Relaxed structures: SrMgO2

In SrMgO2, a fraction x of the Mg atoms was replaced by Co. Every composition used one cell of 12 atoms with 3 of these sites, and the atoms and the lattice relaxed.

SrMgO2 (P3121), relaxed in r2SCAN+rVV10 (our DFT code):
{"group": "P3_121", "cell": {"a": 5.677, "c": 6.516}, "sites": [["Mg", "3b", 0, 0.413, "1/6"], ["O", "6c", 0.1027, 0.6863, 0.9478], ["Sr", "3a", 0, 0.3473, "2/3"]]}

SrMgO2 (P3121), relaxed in AM05 (SIESTA):
{"group": "P3_121", "cell": {"a": 5.713, "c": 6.598}, "sites": [["Mg", "3b", 0, 0.4095, "1/6"], ["O", "6c", 0.0966, 0.6819, 0.946], ["Sr", "3a", 0, 0.3496, "2/3"]]}

Sr3Mg2CoO6 (C2), spin-polarized, relaxed in PBEsol (our DFT code):
{"group": "C2", "cell": {"a": 9.738, "b": 5.667, "c": 6.516, "beta": 90.28}, "sites": [["Co", "2b", 0, 0.3983, 0.5], ["Mg", "4c", 0.2046, 0.7952, 0.1593], ["O", "4c", 0.0506, 0.6375, 0.2855], ["O", "4c", 0.1553, 0.2567, 0.6228], ["O", "4c", 0.2102, 0.1159, 0.0633], ["Sr", "2a", 0, 0.3488, 0], ["Sr", "4c", 0.1735, 0.8212, 0.6525]]}

Sr3Mg2CoO6 (C2), spin-polarized, relaxed in r2SCAN+rVV10 (our DFT code):
{"group": "C2", "cell": {"a": 9.795, "b": 5.666, "c": 6.518, "beta": 90.07}, "sites": [["Co", "2a", 0, 0.5985, 0], ["Mg", "4c", 0.2057, 0.2058, 0.3392], ["O", "4c", 0.0517, 0.3618, 0.217], ["O", "4c", 0.1565, 0.7404, 0.8774], ["O", "4c", 0.2097, 0.889, 0.4407], ["Sr", "2b", 0, 0.6523, 0.5], ["Sr", "4c", 0.1732, 0.1775, 0.8429]]}

Sr3Mg2CoO6 (C2), spin-polarized, relaxed in HSE06 (our DFT code):
{"group": "C2", "cell": {"a": 9.834, "b": 5.688, "c": 6.547, "beta": 90.03}, "sites": [["Co", "2a", 0, 0.5943, 0], ["Mg", "4c", 0.2062, 0.2062, 0.3376], ["O", "4c", 0.0503, 0.3615, 0.2202], ["O", "4c", 0.1577, 0.7424, 0.8814], ["O", "4c", 0.209, 0.89, 0.4423], ["Sr", "2b", 0, 0.6516, 0.5], ["Sr", "4c", 0.1738, 0.177, 0.8395]]}

Sr3Mg2CoO6 (C2), spin-polarized, relaxed in AM05 (SIESTA):
{"group": "C2", "cell": {"a": 9.791, "b": 5.707, "c": 6.568, "beta": 90.42}, "sites": [["Co", "2b", 0, 0.399, 0.5], ["Mg", "4c", 0.2043, 0.7955, 0.1594], ["O", "4c", 0.0509, 0.6368, 0.2871], ["O", "4c", 0.1547, 0.2563, 0.6227], ["O", "4c", 0.2103, 0.1163, 0.0631], ["Sr", "2a", 0, 0.3494, 0], ["Sr", "4c", 0.1738, 0.8209, 0.6517]]}

Sr3MgCo2O6 (C2), spin-polarized, not the ground state, relaxed in PBEsol (our DFT code):
{"group": "C2", "cell": {"a": 9.703, "b": 5.629, "c": 6.457, "beta": 91.08}, "sites": [["Co", "4c", 0.1972, 0.1907, 0.3251], ["Mg", "2a", 0, 0.5942, 0], ["O", "4c", 0.0505, 0.3752, 0.2223], ["O", "4c", 0.1593, 0.7408, 0.8822], ["O", "4c", 0.2086, 0.9014, 0.4597], ["Sr", "2b", 0, 0.6544, 0.5], ["Sr", "4c", 0.176, 0.1676, 0.8181]]}

Sr3MgCo2O6 (C2), spin-polarized, not the ground state, relaxed in r2SCAN+rVV10 (our DFT code):
{"group": "C2", "cell": {"a": 9.792, "b": 5.644, "c": 6.51, "beta": 90.11}, "sites": [["Co", "4c", 0.2005, 0.8011, 0.6757], ["Mg", "2a", 0, 0.4107, 0], ["O", "4c", 0.0491, 0.6298, 0.781], ["O", "4c", 0.1588, 0.2584, 0.1094], ["O", "4c", 0.2051, 0.1023, 0.5428], ["Sr", "2b", 0, 0.3484, 0.5], ["Sr", "4c", 0.1757, 0.8289, 0.1791]]}

Sr3MgCo2O6 (C2), spin-polarized, not the ground state, relaxed in HSE06 (our DFT code):
{"group": "C2", "cell": {"a": 9.846, "b": 5.679, "c": 6.55, "beta": 90.1}, "sites": [["Co", "4c", 0.2024, 0.798, 0.6732], ["Mg", "2a", 0, 0.4119, 0], ["O", "4c", 0.048, 0.631, 0.78], ["O", "4c", 0.1583, 0.2562, 0.1078], ["O", "4c", 0.2045, 0.106, 0.5479], ["Sr", "2b", 0, 0.3496, 0.5], ["Sr", "4c", 0.1758, 0.8281, 0.1753]]}

SrCoO2 (P3121), spin-polarized, relaxed in r2SCAN (our DFT code):
{"group": "P3_121", "cell": {"a": 5.66, "c": 6.535}, "sites": [["Co", "3b", 0, 0.4013, "1/6"], ["O", "6c", 0.0982, 0.6832, 0.9493], ["Sr", "3a", 0, 0.3501, "2/3"]]}

SrCoO2 (P3121), spin-polarized, relaxed in PBEsol (our DFT code):
{"group": "P3_121", "cell": {"a": 5.502, "c": 6.517}, "sites": [["Co", "3b", 0, 0.3746, "1/6"], ["O", "6c", 0.1105, 0.6784, 0.9624], ["Sr", "3a", 0, 0.3492, "2/3"]]}

SrCoO2 (P3121), spin-polarized, relaxed in r2SCAN+rVV10 (our DFT code):
{"group": "P3_121", "cell": {"a": 5.637, "c": 6.508}, "sites": [["Co", "3b", 0, 0.3991, "1/6"], ["O", "6c", 0.0979, 0.6825, 0.9501], ["Sr", "3a", 0, 0.35, "2/3"]]}

SrCoO2 (P3121), spin-polarized, relaxed in HSE06 (our DFT code):
{"group": "P3_121", "cell": {"a": 5.683, "c": 6.556}, "sites": [["Co", "3b", 0, 0.4045, "1/6"], ["O", "6c", 0.0944, 0.6824, 0.9457], ["Sr", "3a", 0, 0.3505, "2/3"]]}
